Tetragonal Bi2GeS from first principles

Bi2GeS was built from In2GeS (I-42d) by replacing In by Tl, then replacing Tl by Bi.

The geometry is from r2SCAN (our DFT code, 500 eV cutoff) under symmetry constraints. Values from the hybrid HSE06 (our DFT code), PBEsol (our DFT code) and the machine-learned potential PET-MAD-S 1.6 follow a separate relaxation.

Computing times, on virtual CPUs of a shared AMD EPYC server
Method | k-points | One run
r2SCAN (our DFT code) | 9×9×9 | 4 min on 1 CPU
PBEsol (our DFT code) | 9×9×9 | 1.7 min on 1 CPU
HSE06 (our DFT code) | 9×9×9 | 82 s on 16 CPUs
HISS (our DFT code) | 9×9×9 | 90 s on 16 CPUs
PET-MAD-S 1.6 | n/a | under 1 s on 1 CPU
One run is the wall time to compute the 8-atom cell from scratch, at fixed geometry with those k-points, plus any analysis of its bands, orbitals and charges, which differs between methods.

A machine-learned potential finds that this structure, once disturbed, distorts and gains at least 167 meV per atom. The formation energy's elemental references include the S8 molecule. HSE06 tends to make a metal's bands too wide and its moments too large, so a GGA is often nearer to measurement. The density of states is a broadened average over interpolated bands, and can be 20% or more from the value at the Fermi level itself.

The crystal is tetragonal, I-42d (No. 122), with a = 6.151 Å, c = 14.522 Å. Its sites are S 4b (0, 0, 1/2); Ge 4a (0, 0, 0); Bi 8d (1/4, 0.233, 0.3750).

Method | Formation energy (eV/atom) | Volume per atom (Å³) | Density of states at E_F (states/eV per atom) | Highest phonon at Γ (cm⁻¹)
r2SCAN | 0.245 | 34.34 | 0.44 | 196
HSE06 | 0.292 | 34.53 | 0.36 | n/a
PBEsol | 0.226 | 32.80 | 0.49 | 209
PET-MAD-S 1.6 | 0.232 | 33.76 | n/a | 199

It has no band gap in r2SCAN. It has none in HSE06 or HISS either. PBEsol+D3(BJ) in the program VASP has no result, as it relaxes the crystal to another structure. r2SCAN+SOC in our DFT code has no result, as its electronic state failed the program's own checks.

At 0 K, r2SCAN finds it unstable, with imaginary vibration at the zone centre (down to 94i cm⁻¹). In r2SCAN it is unstable against its elements.